Relaxed structures: In2SeS

Sheets with different numbers of (0001) layers were taken from layered In2SeS, stacked as in the bulk. Each sheet stands free in vacuum, and its atoms and in-plane lattice relaxed.

In2SeS (P3m1), relaxed in PBE+D3(BJ) (VASP):
{"group": "P3m1", "cell": {"a": 3.958, "c": 16.329}, "sites": [["In", "1b", "1/3", "2/3", 0.4224], ["In", "1b", "1/3", "2/3", 0.5935], ["In", "1c", "2/3", "1/3", 0.0775], ["In", "1c", "2/3", "1/3", 0.9064], ["S", "1a", 0, 0, 0.8369], ["S", "1c", "2/3", "1/3", 0.6631], ["Se", "1a", 0, 0, 0.1591], ["Se", "1c", "2/3", "1/3", 0.341]]}

A sheet of In2SeS (P3m1), 1 layer, relaxed in PBE+D3(BJ) (VASP):
4
Lattice="3.9484 0 0 -1.9742 3.4194 0 0 0 18.2601" pbc="T T F"
Se 0 0 6.488
In 0 2.28 7.828
In 0 2.28 10.625
S 0 0 11.777

A sheet of In2SeS (P3m1), 2 layers, relaxed in PBE+D3(BJ) (VASP):
8
Lattice="3.9545 0 0 -1.9772 3.4247 0 0 0 26.3574" pbc="T T F"
Se 0 0 6.484
In 0 2.283 7.821
In 0 2.283 10.617
S 0 0 11.756
S 0 2.283 14.603
In 1.977 1.142 15.743
In 1.977 1.142 18.538
Se 0 2.283 19.874

A sheet of In2SeS (P3m1), 3 layers, relaxed in PBE+D3(BJ) (VASP):
12
Lattice="3.9553 0 0 -1.9777 3.4254 0 0 0 34.5885" pbc="T T F"
Se 0 0 6.492
In 0 2.284 7.828
In 0 2.284 10.624
S 0 0 11.762
S 0 2.284 14.599
In 1.978 1.142 15.736
In 1.978 1.142 18.529
Se 0 2.284 19.859
Se 0 0 22.825
In 0 2.284 24.158
In 0 2.284 26.954
S 0 0 28.1
